Relaxed structures: In3AlGa2Se6

Biaxial strain was applied to a sheet of In3AlGa2Se6 in its plane. Positive strain is tensile. Only the atoms relaxed in the strained cells.

A sheet of In3AlGa2Se6, +1.2% biaxial strain in its plane, relaxed in PBEsol (VASP):
12
Lattice="0 -6.7653 0 5.8589 3.3826 0 0 0 18.0944" pbc="T T F"
Se 1.953 -5.625 6.517
Se 3.917 -2.262 6.517
Se 5.848 1.121 6.517
Al 1.953 -1.128 7.519
Ga 0 -4.51 7.67
Ga 3.906 2.255 7.67
In 1.953 -1.128 10.168
In 0 -4.51 10.284
In 3.906 2.255 10.284
Se 0.023 -2.242 11.578
Se 3.883 -2.242 11.578
Se 1.953 1.101 11.578

A sheet of In3AlGa2Se6, +2.4% biaxial strain in its plane, relaxed in PBEsol (VASP):
12
Lattice="0 -6.8455 0 5.9284 3.4227 0 0 0 18.0944" pbc="T T F"
Se 1.976 -5.695 6.539
Se 3.96 -2.286 6.539
Se 5.92 1.136 6.539
Al 1.976 -1.141 7.519
Ga 0 -4.564 7.67
Ga 3.952 2.282 7.67
In 1.976 -1.141 10.169
In 0 -4.564 10.287
In 3.952 2.282 10.287
Se 0.022 -2.269 11.554
Se 3.931 -2.269 11.554
Se 1.976 1.116 11.554

A sheet of In3AlGa2Se6, +4.8% biaxial strain in its plane, relaxed in PBEsol (VASP):
12
Lattice="0 -7.0059 0 6.0673 3.503 0 0 0 18.0944" pbc="T T F"
Se 0 -2.335 6.585
Se 4.045 -2.335 6.585
Se 2.022 1.168 6.585
Al 2.022 -1.168 7.518
Ga 0 -4.671 7.669
Ga 4.045 2.335 7.669
In 2.022 -1.168 10.17
In 0 -4.671 10.292
In 4.045 2.335 10.292
Se 0.018 -2.325 11.505
Se 4.027 -2.325 11.505
Se 2.022 1.147 11.505
